Relaxed structures: ScTlSe2

Superlattices of ScTlSe2 and ScTlS2 were built with (10-10) interfaces. Each has n planes of Se and then n of S, and n was varied. Indices refer to the conventional cell of the ordered crystal (R-3m). Each stands free: its atoms and lattice relaxed, so the two kinds of layer share one in-plane lattice. The two pure crystals are given unstrained, in the same structure.

ScTlSe2 (R-3m), relaxed in PBEsol (Quantum ESPRESSO):
{"group": "R-3m", "cell": {"a": 3.896, "c": 22.743}, "sites": [["Sc", "3a", 0, 0, 0], ["Se", "6c", 0, 0, 0.2673], ["Tl", "3b", 0, 0, 0.5]]}

ScTlSe2 (R-3m), relaxed in PBE (VASP):
{"group": "R-3m", "cell": {"a": 3.983, "c": 23.216}, "sites": [["Sc", "3a", 0, 0, 0], ["Se", "6c", 0, 0, 0.2686], ["Tl", "3b", 0, 0, 0.5]]}

ScTlSeS (P2/m), 1 + 1 superlattice, relaxed in PBE (VASP):
{"group": "P2/m", "cell": {"a": 6.748, "b": 3.899, "c": 7.975, "beta": 106.48}, "sites": [["S", "2m", 0.2717, 0, 0.8197], ["Sc", "1a", 0, 0, 0], ["Sc", "1e", 0.5, 0.5, 0], ["Se", "2n", 0.2329, 0.5, 0.2004], ["Tl", "1f", 0, 0.5, 0.5], ["Tl", "1g", 0.5, 0, 0.5]]}

ScTlS2 (R-3m), relaxed in PBE (VASP):
{"group": "R-3m", "cell": {"a": 3.815, "c": 22.459}, "sites": [["S", "6c", 0, 0, 0.2705], ["Sc", "3a", 0, 0, 0], ["Tl", "3b", 0, 0, 0.5]]}
